Relaxed structures: MgZnW2O8

In MgZnW2O8, every W atom was replaced by Cr, Mo or Te. Each began in the structure of MgZnW2O8, and the atoms and the lattice relaxed within its symmetry.

MgZnTe2O8 (P2), held on the lattice of MgZnW2O8, relaxed in PBE (VASP):
{"group": "P2", "cell": {"a": 4.738, "b": 5.78, "c": 4.983, "beta": 90.65}, "sites": [["Mg", "1d", 0.5, 0.6532, 0.5], ["O", "2e", 0.2214, 0.1012, 0.177], ["O", "2e", 0.222, 0.8978, 0.6762], ["O", "2e", 0.2575, 0.3778, 0.6546], ["O", "2e", 0.258, 0.6251, 0.1578], ["Te", "1a", 0, 0.8301, 0], ["Te", "1b", 0, 0.1687, 0.5], ["Zn", "1c", 0.5, 0.344, 0]]}
